EuAu3In3 (Pmmn)

The starting structure is Materials Project mp-606777.

VASP relaxed the atoms and the lattice in PBE+U, with PBE PAW potentials (In_d, Eu, Au), a 520 eV cutoff, Gaussian smearing of 0.1 eV, U = 6 eV on Eu f and 6×4×3 k-points along the computed cell's own vectors. The spins are collinear and spin–orbit coupling is left out, so no moment has an orbital part. An atom's moment is the part within a sphere round it, so the atoms' moments needn't add up to the cell's. In a test, a search of spin orders like the one below ended with antiparallel spins for three in four known antiferromagnets, and with parallel ones for seven in eight ferromagnets.

Computing times, on virtual CPUs of a shared Intel Xeon server
Method | k-points | Work | Runs | Total CPU time
PBE+U (VASP) | 6×4×3 | 1 cell of 14 atoms, relaxed | 9 | 55 h
A total includes any relaxation, mostly from another method's geometry, and further runs for band edges, spin states, other properties or references, whose cells and meshes can differ.

The PBE+U formation energy is against the pure elements, each relaxed by the same method, and has no fitted corrections. In a test on known compounds, such values lay typically 0.05 eV per atom from measured enthalpies, and over 0.18 in one case of ten. It doesn't show whether the crystal is stable against other compounds.

The crystal is orthorhombic (Pmmn). Its 14-atom cell in JSON:
{"lattice_angstrom": [[4.5963, 0.0, 0.0], [0.0, 7.8995, 0.0], [0.0, 0.0, 9.3313]], "species": ["In", "In", "In", "In", "In", "In", "Eu", "Eu", "Au", "Au", "Au", "Au", "Au", "Au"], "fractional": [[0.5, 0.5, 0.1329], [0.0, 0.2995, 0.3841], [0.0, 0.7005, 0.3841], [0.5, 0.7995, 0.6159], [0.0, 0.0, 0.8671], [0.5, 0.2005, 0.6159], [0.0, 0.5, 0.7782], [0.5, 0.0, 0.2218], [0.0, 0.7326, 0.0909], [0.5, 0.5, 0.4502], [0.0, 0.2674, 0.0909], [0.5, 0.7674, 0.9091], [0.0, 0.0, 0.5498], [0.5, 0.2326, 0.9091]]}

Spin moments in μB, in the same order of atoms:
PBE+U: 0.00 0.00 0.00 0.00 0.00 0.00 6.74 6.74 −0.01 0.00 −0.01 −0.01 0.00 −0.01

Net spin moment of the 14-atom cell: PBE+U gives 14.14 μB
Formation energy: PBE+U gives −0.480 eV/atom
Volume: PBE+U gives 24.20 Å³ per atom

In PBE+U the state given has parallel spins, and no gap or one of under 0.1 eV. Its spins started with sizes of 7 μB on Eu. The crystal was first relaxed from a start with parallel spins, and two other patterns of signs were then tried at that geometry. The first state is the one given. The nearest other had antiparallel spins that cancel, and lay within 1 meV per atom of Eu of it, above or below. So small a difference leaves the true order open. The relaxation kept the symmetry of the atoms and their starting spins. Any distortions of under 0.02 Å were then averaged out.